Relaxed structures: CoAgCu2

In CoAgCu2, every Co atom was replaced by Ti, Rh or Pt. Each began in the structure of CoAgCu2, and the atoms and the lattice relaxed within its symmetry.

CoAgCu2 (Pmm2), spin-polarized, relaxed in r2SCAN:
{"group": "Pmm2", "cell": {"a": 2.644, "b": 8.697, "c": 4.494}, "sites": [["Ag", "2g", 0, 0.2521, 0.9995], ["Co", "1a", 0, 0, 0.6496], ["Co", "1c", 0.5, 0, 0.1844], ["Cu", "1b", 0, 0.5, 0.3463], ["Cu", "1d", 0.5, 0.5, 0.8212], ["Cu", "2h", 0.5, 0.2498, 0.4997]]}

CoAgCu2 (Pmm2), spin-polarized, relaxed in PBEsol:
{"group": "Pmm2", "cell": {"a": 2.625, "b": 8.55, "c": 4.473}, "sites": [["Ag", "2g", 0, 0.2495, 0.9997], ["Co", "1a", 0, 0, 0.6468], ["Co", "1c", 0.5, 0, 0.1857], ["Cu", "1b", 0, 0.5, 0.345], ["Cu", "1d", 0.5, 0.5, 0.8225], ["Cu", "2h", 0.5, 0.2483, 0.5003]]}

TiAgCu2 (Pmm2), relaxed in PBEsol:
{"group": "Pmm2", "cell": {"a": 2.722, "b": 8.828, "c": 4.639}, "sites": [["Ag", "2g", 0, 0.2638, 0.0017], ["Cu", "1b", 0, 0.5, 0.3539], ["Cu", "1d", 0.5, 0.5, 0.8158], ["Cu", "2h", 0.5, 0.2597, 0.5004], ["Ti", "1a", 0, 0, 0.6515], ["Ti", "1c", 0.5, 0, 0.1745]]}

RhAgCu2 (Pmm2), relaxed in r2SCAN:
{"group": "Pmm2", "cell": {"a": 2.681, "b": 8.732, "c": 4.64}, "sites": [["Ag", "2g", 0, 0.2633, 0.0017], ["Cu", "1b", 0, 0.5, 0.3509], ["Cu", "1d", 0.5, 0.5, 0.8066], ["Cu", "2h", 0.5, 0.2522, 0.5011], ["Rh", "1a", 0, 0, 0.6632], ["Rh", "1c", 0.5, 0, 0.1737]]}

RhAgCu2 (Pmm2), relaxed in PBEsol:
{"group": "Pmm2", "cell": {"a": 2.666, "b": 8.69, "c": 4.603}, "sites": [["Ag", "2g", 0, 0.2626, 0.0015], ["Cu", "1b", 0, 0.5, 0.3495], ["Cu", "1d", 0.5, 0.5, 0.8105], ["Cu", "2h", 0.5, 0.2527, 0.501], ["Rh", "1a", 0, 0, 0.6625], ["Rh", "1c", 0.5, 0, 0.1726]]}

PtAgCu2 (Pmm2), relaxed in r2SCAN:
{"group": "Pmm2", "cell": {"a": 2.723, "b": 8.749, "c": 4.705}, "sites": [["Ag", "2g", 0, 0.2691, 0.0023], ["Cu", "1b", 0, 0.5, 0.3562], ["Cu", "1d", 0.5, 0.5, 0.7998], ["Cu", "2h", 0.5, 0.2554, 0.5005], ["Pt", "1a", 0, 0, 0.6665], ["Pt", "1c", 0.5, 0, 0.1718]]}

PtAgCu2 (Pmm2), relaxed in PBEsol:
{"group": "Pmm2", "cell": {"a": 2.705, "b": 8.703, "c": 4.667}, "sites": [["Ag", "2g", 0, 0.2678, 0.0021], ["Cu", "1b", 0, 0.5, 0.3541], ["Cu", "1d", 0.5, 0.5, 0.8042], ["Cu", "2h", 0.5, 0.2558, 0.5006], ["Pt", "1a", 0, 0, 0.6656], ["Pt", "1c", 0.5, 0, 0.1707]]}

TiAgCu2 (Pmm2), held on the lattice of CoAgCu2, relaxed in r2SCAN:
{"group": "Pmm2", "cell": {"a": 2.644, "b": 8.696, "c": 4.495}, "sites": [["Ag", "2g", 0, 0.2635, 0.0015], ["Cu", "1b", 0, 0.5, 0.3518], ["Cu", "1d", 0.5, 0.5, 0.8205], ["Cu", "2h", 0.5, 0.261, 0.5005], ["Ti", "1a", 0, 0, 0.6507], ["Ti", "1c", 0.5, 0, 0.173]]}

TiAgCu2 (Pmm2), held on the lattice of CoAgCu2, relaxed in PBEsol:
{"group": "Pmm2", "cell": {"a": 2.624, "b": 8.55, "c": 4.473}, "sites": [["Ag", "2g", 0, 0.2628, 0.0012], ["Cu", "1b", 0, 0.5, 0.3506], ["Cu", "1d", 0.5, 0.5, 0.8201], ["Cu", "2h", 0.5, 0.2608, 0.5003], ["Ti", "1a", 0, 0, 0.6525], ["Ti", "1c", 0.5, 0, 0.1738]]}
